Relaxed structures: SnSb

In SnSb, every Sn atom was replaced by Al or Ga. Each began in the structure of SnSb, and the atoms and the lattice relaxed within its symmetry.

SnSb (P4/mmm), relaxed in PBE (VASP):
{"group": "P4/mmm", "cell": {"a": 4.385, "c": 9.272}, "sites": [["Sb", "1d", 0.5, 0.5, 0.5], ["Sb", "2g", 0, 0, 0.1667], ["Sn", "1b", 0, 0, 0.5], ["Sn", "2h", 0.5, 0.5, 0.1671]]}

AlSb (P4/mmm), unstable to distortion according to a learned potential, relaxed in PBE (VASP):
{"group": "P4/mmm", "cell": {"a": 4.08, "c": 8.847}, "sites": [["Al", "1b", 0, 0, 0.5], ["Al", "2h", 0.5, 0.5, 0.1772], ["Sb", "1d", 0.5, 0.5, 0.5], ["Sb", "2g", 0, 0, 0.1676]]}

GaSb (P4/mmm), relaxed in PBE (VASP):
{"group": "P4/mmm", "cell": {"a": 4.091, "c": 9.04}, "sites": [["Ga", "1b", 0, 0, 0.5], ["Ga", "2h", 0.5, 0.5, 0.1837], ["Sb", "1d", 0.5, 0.5, 0.5], ["Sb", "2g", 0, 0, 0.1609]]}

AlSb (P4/mmm), held on the lattice of SnSb, relaxed in PBE (VASP):
{"group": "P4/mmm", "cell": {"a": 4.384, "c": 9.272}, "sites": [["Al", "1b", 0, 0, 0.5], ["Al", "2h", 0.5, 0.5, 0.1887], ["Sb", "1d", 0.5, 0.5, 0.5], ["Sb", "2g", 0, 0, 0.1619]]}
